Ca3Zr2TiF18 (Immm)

Ca3Zr2TiF18 was derived from CaTiF6 (R-3m) by replacing 66.7% of the Ti by Zr in an ordered pattern.

How was it computed?
r2SCAN: meta-GGA DFT (VASP), gave the structure
HSE06: hybrid DFT (Quantum ESPRESSO), at the r2SCAN geometry
PBEsol: plane-wave DFT (GPAW), relaxed for itself

Computing times, on virtual CPUs of a shared Intel Xeon server
Method | k-points | One run
r2SCAN (VASP) | 4×4×4 | not given
PBEsol (GPAW) | 4×4×4 | not given
rSCAN (Quantum ESPRESSO) | 4×4×4 | 12 min on 16 CPUs
HSE06 (Quantum ESPRESSO) | 2×2×2 | 33 min on 16 CPUs
One run is the wall time to compute the 24-atom cell from scratch, at fixed geometry with those k-points, plus any analysis of its bands, orbitals and charges, which differs between methods.

Optical values are for the mean permittivity over polarisations, from direct transitions, broadened by 0.1 eV or more, and lack excitons, local fields and phonons. They have a k-mesh of their own (6×6×6), which can leave them a few per cent off. For HSE06 they come from the transitions of r2SCAN, all moved by the difference between the direct gaps, which can jump by a few tenths of an eV where that gap changes its k-point or its bands. The onset of absorption is not the band gap. In tests on known crystals, it was typically 23% too low in PBEsol and 8% too low in r2SCAN, but 9% too high with the hybrid HSE06. In tests on transparent crystals, the index at 589 nm was typically 11% too high in PBEsol and 6% too high in r2SCAN, and 3 or 4% off with the hybrid HSE06.

Where are the atoms?
{"space_group": "Immm (No. 71)", "abc_angstrom": [5.975, 8.461, 17.919], "angles": [90, 90, 90], "sites": [["F", "8m", 0.2625, 0, 0.2489], ["F", "8m", 0.2769, 0, 0.4262], ["F", "8m", 0.262, 0, 0.0894], ["F", "8l", 0, 0.2626, 0.3334], ["F", "4g", 0, 0.2768, 0], ["Ca", "4i", 0, 0, 0.3396], ["Ca", "2a", 0, 0, 0], ["Zr", "4j", 0.5, 0, 0.1693], ["Ti", "2d", 0, 0.5, 0]]}

Ca has 6 F at 2.22 to 2.34 Å; Zr has 6 F at 2.01 to 2.02 Å; Ti has 6 F at 1.88 to 1.89 Å.

What does the calculation predict?
Band gap (eV): r2SCAN gives 5.44, HSE06 gives 7.17, PBEsol gives 4.96
Formation energy (eV/atom): r2SCAN gives −4.059, PBEsol gives −3.777
Volume per atom (Å³): r2SCAN gives 18.87, PBEsol gives 18.60
Onset of strong absorption (10 per μm), in eV: r2SCAN gives 5.82, HSE06 gives 7.52, PBEsol gives 5.37
Reflectance at 589 nm (%): r2SCAN gives 3.1, HSE06 gives 2.5, PBEsol gives 3.6
Refractive index at 589 nm: r2SCAN gives 1.43, HSE06 gives 1.38, PBEsol gives 1.47

In r2SCAN the gap is direct in this ordered cell; the valence edge is mainly F p; the conduction edge is mainly Ti d.